Relaxed structures: AgCuZn2

One point defect at a time was put into AgCuZn2: Cu-on-Zn antisite (site 1 of 2); Ag-on-Zn antisite (site 1 of 2). The perfect cell has 36 atoms. Its lattice was held, and the atoms relaxed.

A neutral Cu-on-Zn antisite (site 1 of 2) in AgCuZn2 (I-4m2), 36-atom cell, relaxed in r2SCAN:
{"group": "I-4m2", "cell": {"a": 11.171, "c": 8.112}, "sites": [["Ag", "2c", 0, 0.5, 0.25], ["Ag", "8h", 0.1665, 0.3335, 0.75], ["Ag", "8i", 0, 0.167, 0.2502], ["Cu", "2a", 0, 0, 0], ["Cu", "2b", 0, 0, 0.5], ["Cu", "8g", 0.1667, 0.1667, 0.5], ["Cu", "8i", 0, 0.3323, 0.9993], ["Zn", "2d", 0, 0.5, 0.75], ["Zn", "8g", 0.1659, 0.1659, 0], ["Zn", "8h", 0.1669, 0.3331, 0.25], ["Zn", "8i", 0, 0.1641, 0.7389], ["Zn", "8i", 0, 0.3339, 0.4993]]}

A neutral Cu-on-Zn antisite (site 1 of 2) in AgCuZn2 (I-4m2), 36-atom cell, relaxed in PBEsol:
{"group": "I-4m2", "cell": {"a": 11.115, "c": 8.052}, "sites": [["Ag", "2c", 0, 0.5, 0.25], ["Ag", "8h", 0.1665, 0.3335, 0.75], ["Ag", "8i", 0, 0.167, 0.2502], ["Cu", "2a", 0, 0, 0], ["Cu", "2b", 0, 0, 0.5], ["Cu", "8g", 0.1667, 0.1667, 0.5], ["Cu", "8i", 0, 0.3323, 0.9993], ["Zn", "2d", 0, 0.5, 0.75], ["Zn", "8g", 0.1659, 0.1659, 0], ["Zn", "8h", 0.1669, 0.3331, 0.25], ["Zn", "8i", 0, 0.164, 0.7389], ["Zn", "8i", 0, 0.334, 0.4993]]}

A neutral Cu-on-Zn antisite (site 1 of 2) in AgCuZn2 (I-4m2), 36-atom cell, relaxed in r2SCAN+SOC:
{"group": "I-4m2", "cell": {"a": 11.17, "c": 8.11}, "sites": [["Ag", "2c", 0, 0.5, 0.25], ["Ag", "8h", 0.1665, 0.3335, 0.75], ["Ag", "8i", 0, 0.1669, 0.2503], ["Cu", "2a", 0, 0, 0], ["Cu", "2b", 0, 0, 0.5], ["Cu", "8g", 0.1667, 0.1667, 0.5], ["Cu", "8i", 0, 0.3323, 0.9993], ["Zn", "2d", 0, 0.5, 0.75], ["Zn", "8g", 0.1659, 0.1659, 0], ["Zn", "8h", 0.1669, 0.3331, 0.25], ["Zn", "8i", 0, 0.1641, 0.7389], ["Zn", "8i", 0, 0.3339, 0.4993]]}

A neutral Ag-on-Zn antisite (site 1 of 2) in AgCuZn2 (I-4m2), 36-atom cell, relaxed in r2SCAN:
{"group": "I-4m2", "cell": {"a": 11.171, "c": 8.112}, "sites": [["Ag", "2b", 0, 0, 0.5], ["Ag", "2c", 0, 0.5, 0.25], ["Ag", "8h", 0.1661, 0.3339, 0.75], ["Ag", "8i", 0, 0.1696, 0.2459], ["Cu", "2a", 0, 0, 0], ["Cu", "8g", 0.1711, 0.1711, 0.5], ["Cu", "8i", 0, 0.3348, 0.9985], ["Zn", "2d", 0, 0.5, 0.75], ["Zn", "8g", 0.166, 0.166, 0], ["Zn", "8h", 0.1668, 0.3332, 0.25], ["Zn", "8i", 0, 0.1659, 0.7498], ["Zn", "8i", 0, 0.3321, 0.4997]]}

A neutral Ag-on-Zn antisite (site 1 of 2) in AgCuZn2 (I-4m2), 36-atom cell, relaxed in PBEsol:
{"group": "I-4m2", "cell": {"a": 11.115, "c": 8.052}, "sites": [["Ag", "2b", 0, 0, 0.5], ["Ag", "2c", 0, 0.5, 0.25], ["Ag", "8h", 0.1661, 0.3339, 0.75], ["Ag", "8i", 0, 0.1697, 0.246], ["Cu", "2a", 0, 0, 0], ["Cu", "8g", 0.1708, 0.1708, 0.5], ["Cu", "8i", 0, 0.3345, 0.9985], ["Zn", "2d", 0, 0.5, 0.75], ["Zn", "8g", 0.166, 0.166, 0], ["Zn", "8h", 0.1668, 0.3332, 0.25], ["Zn", "8i", 0, 0.1656, 0.7487], ["Zn", "8i", 0, 0.3323, 0.4997]]}

A neutral Ag-on-Zn antisite (site 1 of 2) in AgCuZn2 (I-4m2), 36-atom cell, relaxed in r2SCAN+SOC:
{"group": "I-4m2", "cell": {"a": 11.17, "c": 8.11}, "sites": [["Ag", "2b", 0, 0, 0.5], ["Ag", "2c", 0, 0.5, 0.25], ["Ag", "8h", 0.1661, 0.3339, 0.75], ["Ag", "8i", 0, 0.1696, 0.2459], ["Cu", "2a", 0, 0, 0], ["Cu", "8g", 0.1711, 0.1711, 0.5], ["Cu", "8i", 0, 0.3348, 0.9985], ["Zn", "2d", 0, 0.5, 0.75], ["Zn", "8g", 0.166, 0.166, 0], ["Zn", "8h", 0.1668, 0.3332, 0.25], ["Zn", "8i", 0, 0.1659, 0.7497], ["Zn", "8i", 0, 0.3321, 0.4997]]}
